Cubic IrIn6Sn2O8 from first principles

This crystal was modelled from IrIn6Ge2O8 (Fm-3m) by replacing Ge by Sn.

Structure relaxed by PBE in the program Quantum ESPRESSO. Relaxed separately: the machine-learned potential SevenNet-0.

Computing times, on virtual CPUs of a shared server
Method | k-points | One run
PBE (Quantum ESPRESSO) | 5×5×5 | 3.6 min on 8 CPUs
SCAN (VASP) | 5×5×5 | not given
SevenNet-0 | n/a | under 1 s on 1 CPU
One run is the wall time to compute the 17-atom cell from scratch, at fixed geometry with those k-points, plus any analysis of its bands, orbitals and charges, which differs between methods.

The density of states is a broadened average over interpolated bands, and can be 20% or more from the value at the Fermi level itself.

The crystal is cubic (Fm-3m). Its primitive cell in POSCAR format:
IrIn6Sn2O8
1.0
0 5.2019 5.2019
5.2019 0 5.2019
5.2019 5.2019 0
O Sn In Ir
8 2 6 1
Direct
0.3641 0.3641 0.3641
0.6359 0.6359 0.6359
0.3641 0.3641 0.9076
0.3641 0.9076 0.3641
0.6359 0.6359 0.0924
0.6359 0.0924 0.6359
0.9076 0.3641 0.3641
0.0924 0.6359 0.6359
0.25 0.25 0.25
0.75 0.75 0.75
0.7492 0.2508 0.2508
0.2508 0.7492 0.7492
0.2508 0.7492 0.2508
0.7492 0.2508 0.7492
0.2508 0.2508 0.7492
0.7492 0.7492 0.2508
0 0 0

Property | PBE | SevenNet-0
Formation energy (eV/atom) | −1.206 | −1.278
Volume per atom (Å³) | 16.56 | 16.68
Bulk modulus (GPa) | n/a | 96
Density of states within 0.4 eV of E_F (states/eV per atom) | 0.14 | n/a

It has no band gap in PBE, and the states at the Fermi level are mainly Sn s and O p.

At 0 K, SevenNet-0 finds no imaginary vibration at the zone centre.